Relaxed structures: Cs3RbCu2P2

In Cs3RbCu2P2, every Cu atom was replaced by Ag or Au. Each began in the structure of Cs3RbCu2P2, and the atoms and the lattice relaxed within its symmetry.

Cs3RbCu2P2 (Pm), relaxed in PBEsol+U (VASP):
{"group": "Pm", "cell": {"a": 6.262, "b": 6.155, "c": 6.816, "beta": 111.16}, "sites": [["Cs", "1a", 0.0263, 0, 0.9969], ["Cs", "1a", 0.6823, 0, 0.3241], ["Cs", "1b", 0.9582, 0.5, 0.6557], ["Cu", "2c", 0.4913, 0.2482, 0.822], ["P", "1a", 0.2879, 0, 0.5964], ["P", "1b", 0.6824, 0.5, 0.051], ["Rb", "1b", 0.2953, 0.5, 0.3307]]}

Cs3RbCu2P2 (Pm), relaxed in r2SCAN+D4+SOC (our DFT code):
{"group": "Pm", "cell": {"a": 6.298, "b": 6.195, "c": 6.97, "beta": 111.12}, "sites": [["Cs", "1a", 0.0351, 0, 0.9965], ["Cs", "1a", 0.6868, 0, 0.3218], ["Cs", "1b", 0.9506, 0.5, 0.6566], ["Cu", "2c", 0.4916, 0.2479, 0.8217], ["P", "1a", 0.2965, 0, 0.5972], ["P", "1b", 0.6723, 0.5, 0.049], ["Rb", "1b", 0.2906, 0.5, 0.3343]]}

Cs3RbCu2P2 (Pm), relaxed in MS-PBEl (VASP):
{"group": "Pm", "cell": {"a": 6.423, "b": 6.376, "c": 7.105, "beta": 111.07}, "sites": [["Cs", "1a", 0.0288, 0, 0.9885], ["Cs", "1a", 0.686, 0, 0.3174], ["Cs", "1b", 0.9534, 0.5, 0.6601], ["Cu", "2c", 0.4909, 0.25, 0.8234], ["P", "1a", 0.303, 0, 0.6048], ["P", "1b", 0.6705, 0.5, 0.0454], ["Rb", "1b", 0.2916, 0.5, 0.3358]]}

Cs3RbCu2P2 (Pm), relaxed in PBEsol+D3(BJ) (SIESTA):
{"group": "Pm", "cell": {"a": 6.119, "b": 5.838, "c": 6.694, "beta": 109.74}, "sites": [["Cs", "1a", 0.0352, 0, 0.002], ["Cs", "1a", 0.68, 0, 0.3303], ["Cs", "1b", 0.9507, 0.5, 0.6525], ["Cu", "2c", 0.4928, 0.2467, 0.8219], ["P", "1a", 0.2729, 0, 0.5848], ["P", "1b", 0.6954, 0.5, 0.0625], ["Rb", "1b", 0.2952, 0.5, 0.3229]]}

Cs3RbAg2P2 (Pm), relaxed in HSE06 (our DFT code):
{"group": "Pm", "cell": {"a": 6.702, "b": 6.37, "c": 6.818, "beta": 107.04}, "sites": [["Ag", "2c", 0.489, 0.2495, 0.8221], ["Cs", "1a", 0.0261, 0, 0.0112], ["Cs", "1a", 0.6797, 0, 0.3479], ["Cs", "1b", 0.9579, 0.5, 0.6393], ["P", "1a", 0.26, 0, 0.5852], ["P", "1b", 0.7105, 0.5, 0.0635], ["Rb", "1b", 0.3028, 0.5, 0.3075]]}

Cs3RbAg2P2 (Pm), relaxed in PBEsol+D3(BJ) (SIESTA):
{"group": "Pm", "cell": {"a": 6.397, "b": 5.984, "c": 6.598, "beta": 106.76}, "sites": [["Ag", "2c", 0.4906, 0.2497, 0.8221], ["Cs", "1a", 0.0298, 0, 0.0087], ["Cs", "1a", 0.6776, 0, 0.3491], ["Cs", "1b", 0.9539, 0.5, 0.6426], ["P", "1a", 0.2449, 0, 0.5706], ["P", "1b", 0.7274, 0.5, 0.0799], ["Rb", "1b", 0.3002, 0.5, 0.3037]]}

Cs3RbAu2P2 (Pm), relaxed in PBEsol+U (VASP):
{"group": "Pm", "cell": {"a": 6.452, "b": 6.461, "c": 6.637, "beta": 109.14}, "sites": [["Au", "2c", 0.4907, 0.2491, 0.8217], ["Cs", "1a", 0.0241, 0, 0.0003], ["Cs", "1a", 0.676, 0, 0.3387], ["Cs", "1b", 0.9586, 0.5, 0.6498], ["P", "1a", 0.2637, 0, 0.5846], ["P", "1b", 0.7059, 0.5, 0.065], ["Rb", "1b", 0.3053, 0.5, 0.3171]]}

Cs3RbAu2P2 (Pm), relaxed in r2SCAN+D4+SOC (our DFT code):
{"group": "Pm", "cell": {"a": 6.483, "b": 6.581, "c": 6.706, "beta": 109.6}, "sites": [["Au", "2c", 0.4908, 0.2497, 0.8212], ["Cs", "1a", 0.0266, 0, 0.999], ["Cs", "1a", 0.6772, 0, 0.337], ["Cs", "1b", 0.9567, 0.5, 0.6514], ["P", "1a", 0.2697, 0, 0.5865], ["P", "1b", 0.7006, 0.5, 0.0631], ["Rb", "1b", 0.3027, 0.5, 0.3195]]}

Cs3RbAu2P2 (Pm), relaxed in MS-PBEl (VASP):
{"group": "Pm", "cell": {"a": 6.593, "b": 6.929, "c": 6.818, "beta": 110.34}, "sites": [["Au", "2c", 0.4898, 0.2501, 0.8217], ["Cs", "1a", 0.0252, 0, 0.9944], ["Cs", "1a", 0.6777, 0, 0.3343], ["Cs", "1b", 0.9576, 0.5, 0.6563], ["P", "1a", 0.2831, 0, 0.5978], ["P", "1b", 0.6878, 0.5, 0.052], ["Rb", "1b", 0.304, 0.5, 0.3206]]}

Cs3RbAu2P2 (Pm), relaxed in PBEsol+D3(BJ) (SIESTA):
{"group": "Pm", "cell": {"a": 6.327, "b": 6.145, "c": 6.47, "beta": 107.92}, "sites": [["Au", "2c", 0.491, 0.2495, 0.8219], ["Cs", "1a", 0.0266, 0, 0.0034], ["Cs", "1a", 0.6736, 0, 0.3474], ["Cs", "1b", 0.9567, 0.5, 0.6476], ["P", "1a", 0.2466, 0, 0.572], ["P", "1b", 0.7248, 0.5, 0.0789], ["Rb", "1b", 0.3048, 0.5, 0.3055]]}
